Relaxed structures: Ca3LaGe8

In Ca3LaGe8, every Ge atom was replaced by Si or Pb. Each began in the structure of Ca3LaGe8, and the atoms and the lattice relaxed within its symmetry.

Ca3LaGe8 (P-4m2), unstable to distortion according to a learned potential, relaxed in optB88-vdW (CP2K):
{"group": "P-4m2", "cell": {"a": 4.606, "c": 14.133}, "sites": [["Ca", "1d", 0, 0, 0.5], ["Ca", "2g", 0, 0.5, 0.2517], ["Ge", "2e", 0, 0, 0.0876], ["Ge", "2f", 0.5, 0.5, 0.4126], ["Ge", "2g", 0, 0.5, 0.66], ["Ge", "2g", 0, 0.5, 0.8346], ["La", "1b", 0.5, 0.5, 0]]}

Ca3LaSi8 (P-4m2), relaxed in r2SCAN (VASP):
{"group": "P-4m2", "cell": {"a": 4.319, "c": 13.474}, "sites": [["Ca", "1d", 0, 0, 0.5], ["Ca", "2g", 0, 0.5, 0.2529], ["La", "1b", 0.5, 0.5, 0], ["Si", "2e", 0, 0, 0.0852], ["Si", "2f", 0.5, 0.5, 0.4151], ["Si", "2g", 0, 0.5, 0.6638], ["Si", "2g", 0, 0.5, 0.8339]]}

Ca3LaSi8 (P-4m2), relaxed in PBE (VASP):
{"group": "P-4m2", "cell": {"a": 4.329, "c": 13.506}, "sites": [["Ca", "1d", 0, 0, 0.5], ["Ca", "2g", 0, 0.5, 0.2528], ["La", "1b", 0.5, 0.5, 0], ["Si", "2e", 0, 0, 0.0856], ["Si", "2f", 0.5, 0.5, 0.4147], ["Si", "2g", 0, 0.5, 0.6633], ["Si", "2g", 0, 0.5, 0.8342]]}

Ca3LaSi8 (P-4m2), relaxed in optB88-vdW (CP2K):
{"group": "P-4m2", "cell": {"a": 4.367, "c": 13.483}, "sites": [["Ca", "1d", 0, 0, 0.5], ["Ca", "2g", 0, 0.5, 0.253], ["La", "1b", 0.5, 0.5, 0], ["Si", "2e", 0, 0, 0.0861], ["Si", "2f", 0.5, 0.5, 0.4146], ["Si", "2g", 0, 0.5, 0.6625], ["Si", "2g", 0, 0.5, 0.8335]]}

Ca3LaPb8 (P-4m2), unstable to distortion according to a learned potential, relaxed in PBE (VASP):
{"group": "P-4m2", "cell": {"a": 4.44, "c": 20.96}, "sites": [["Ca", "1d", 0, 0, 0.5], ["Ca", "2g", 0, 0.5, 0.245], ["La", "1b", 0.5, 0.5, 0], ["Pb", "2e", 0, 0, 0.0744], ["Pb", "2f", 0.5, 0.5, 0.4249], ["Pb", "2g", 0, 0.5, 0.6752], ["Pb", "2g", 0, 0.5, 0.8269]]}

Ca3LaPb8 (P-4m2), unstable to distortion according to a learned potential, relaxed in optB88-vdW (CP2K):
{"group": "P-4m2", "cell": {"a": 4.429, "c": 21.268}, "sites": [["Ca", "1d", 0, 0, 0.5], ["Ca", "2g", 0, 0.5, 0.2477], ["La", "1b", 0.5, 0.5, 0], ["Pb", "2e", 0, 0, 0.0748], ["Pb", "2f", 0.5, 0.5, 0.4248], ["Pb", "2g", 0, 0.5, 0.6747], ["Pb", "2g", 0, 0.5, 0.8264]]}

Ca3LaSi8 (P-4m2), held on the lattice of Ca3LaGe8, relaxed in r2SCAN (VASP):
{"group": "P-4m2", "cell": {"a": 4.524, "c": 13.884}, "sites": [["Ca", "1d", 0, 0, 0.5], ["Ca", "2g", 0, 0.5, 0.2533], ["La", "1b", 0.5, 0.5, 0], ["Si", "2e", 0, 0, 0.0847], ["Si", "2f", 0.5, 0.5, 0.415], ["Si", "2g", 0, 0.5, 0.6641], ["Si", "2g", 0, 0.5, 0.8345]]}

Ca3LaSi8 (P-4m2), held on the lattice of Ca3LaGe8, relaxed in PBE (VASP):
{"group": "P-4m2", "cell": {"a": 4.556, "c": 14.056}, "sites": [["Ca", "1d", 0, 0, 0.5], ["Ca", "2g", 0, 0.5, 0.2527], ["La", "1b", 0.5, 0.5, 0], ["Si", "2e", 0, 0, 0.0848], ["Si", "2f", 0.5, 0.5, 0.4147], ["Si", "2g", 0, 0.5, 0.6639], ["Si", "2g", 0, 0.5, 0.835]]}

Ca3LaSi8 (P-4m2), held on the lattice of Ca3LaGe8, relaxed in optB88-vdW (CP2K):
{"group": "P-4m2", "cell": {"a": 4.607, "c": 14.132}, "sites": [["Ca", "1d", 0, 0, 0.5], ["Ca", "2g", 0, 0.5, 0.253], ["La", "1b", 0.5, 0.5, 0], ["Si", "2e", 0, 0, 0.085], ["Si", "2f", 0.5, 0.5, 0.4146], ["Si", "2g", 0, 0.5, 0.6632], ["Si", "2g", 0, 0.5, 0.8342]]}
